Relaxed structures: Sr3Mn2O8

In Sr3Mn2O8, every Mn atom was replaced by Tc or Re. Each began in the structure of Sr3Mn2O8, and the atoms and the lattice relaxed within its symmetry.

Sr3Tc2O8 (R-3m), unstable to distortion according to a learned potential, relaxed in PBEsol (VASP):
{"group": "R-3m", "cell": {"a": 5.686, "c": 20.39}, "sites": [["O", "6c", 0, 0, 0.3149], ["O", "18h", 0.0102, 0.5051, 0.7691], ["Sr", "3a", 0, 0, 0], ["Sr", "6c", 0, 0, 0.1984], ["Tc", "6c", 0, 0, 0.4028]]}

Sr3Tc2O8 (R-3m), held on the lattice of Sr3Mn2O8, relaxed in r2SCAN (VASP):
{"group": "R-3m", "cell": {"a": 5.528, "c": 20.295}, "sites": [["O", "6c", 0, 0, 0.314], ["O", "18h", 0.0146, 0.5073, 0.77], ["Sr", "3a", 0, 0, 0], ["Sr", "6c", 0, 0, 0.1992], ["Tc", "6c", 0, 0, 0.4024]]}

Sr3Tc2O8 (R-3m), held on the lattice of Sr3Mn2O8, relaxed in PBEsol (VASP):
{"group": "R-3m", "cell": {"a": 5.488, "c": 20.185}, "sites": [["O", "6c", 0, 0, 0.3136], ["O", "18h", 0.016, 0.508, 0.7702], ["Sr", "3a", 0, 0, 0], ["Sr", "6c", 0, 0, 0.1992], ["Tc", "6c", 0, 0, 0.4021]]}
